Relaxed structures: Al2SiO5

Hydrostatic pressure was applied to Al2SiO5. The atoms and the lattice relaxed at each pressure.

Al2SiO5 (Pnnm), at 4 GPa, relaxed in r2SCAN (VASP):
{"group": "Pnnm", "cell": {"a": 7.698, "b": 7.833, "c": 5.529}, "sites": [["Al", "4e", 0, 0, 0.2422], ["Al", "4g", 0.1303, 0.362, 0], ["O", "4g", 0.0727, 0.1405, 0.5], ["O", "4g", 0.0793, 0.1375, 0], ["O", "4g", 0.1032, 0.6003, 0], ["O", "8h", 0.2287, 0.8695, 0.2399], ["Si", "4g", 0.2466, 0.7506, 0]]}

Al2SiO5 (Pnnm), at 4 GPa, relaxed in PBEsol (VASP):
{"group": "Pnnm", "cell": {"a": 7.708, "b": 7.857, "c": 5.552}, "sites": [["Al", "4e", 0, 0, 0.2424], ["Al", "4g", 0.1306, 0.362, 0], ["O", "4g", 0.0722, 0.1411, 0.5], ["O", "4g", 0.0787, 0.1378, 0], ["O", "4g", 0.1032, 0.5997, 0], ["O", "8h", 0.2284, 0.8705, 0.2402], ["Si", "4g", 0.2459, 0.7512, 0]]}

Al2SiO5 (Pnnm), at 8 GPa, relaxed in r2SCAN (VASP):
{"group": "Pnnm", "cell": {"a": 7.622, "b": 7.781, "c": 5.501}, "sites": [["Al", "4e", 0, 0, 0.2424], ["Al", "4g", 0.1306, 0.3625, 0], ["O", "4g", 0.0702, 0.1429, 0.5], ["O", "4g", 0.0811, 0.1375, 0], ["O", "4g", 0.1038, 0.6008, 0], ["O", "8h", 0.2284, 0.8717, 0.2399], ["Si", "4g", 0.2474, 0.7522, 0]]}

Al2SiO5 (Pnnm), at 8 GPa, relaxed in PBEsol (VASP):
{"group": "Pnnm", "cell": {"a": 7.628, "b": 7.803, "c": 5.522}, "sites": [["Al", "4e", 0, 0, 0.2426], ["Al", "4g", 0.1308, 0.3624, 0], ["O", "4g", 0.0694, 0.1436, 0.5], ["O", "4g", 0.0805, 0.1378, 0], ["O", "4g", 0.1038, 0.6002, 0], ["O", "8h", 0.2281, 0.8727, 0.2402], ["Si", "4g", 0.2469, 0.7528, 0]]}

Al2SiO5 (Pnnm), at 16 GPa, relaxed in r2SCAN (VASP):
{"group": "Pnnm", "cell": {"a": 7.489, "b": 7.692, "c": 5.45}, "sites": [["Al", "4e", 0, 0, 0.2426], ["Al", "4g", 0.1308, 0.3632, 0], ["O", "4g", 0.0654, 0.147, 0.5], ["O", "4g", 0.0841, 0.1376, 0], ["O", "4g", 0.105, 0.6017, 0], ["O", "8h", 0.2284, 0.8754, 0.2397], ["Si", "4g", 0.2492, 0.7548, 0]]}

Al2SiO5 (Pnnm), at 16 GPa, relaxed in PBEsol (VASP):
{"group": "Pnnm", "cell": {"a": 7.487, "b": 7.71, "c": 5.469}, "sites": [["Al", "4e", 0, 0, 0.2429], ["Al", "4g", 0.1309, 0.3629, 0], ["O", "4g", 0.064, 0.1481, 0.5], ["O", "4g", 0.0837, 0.1377, 0], ["O", "4g", 0.1052, 0.6011, 0], ["O", "8h", 0.2284, 0.8767, 0.2398], ["Si", "4g", 0.2489, 0.7556, 0]]}
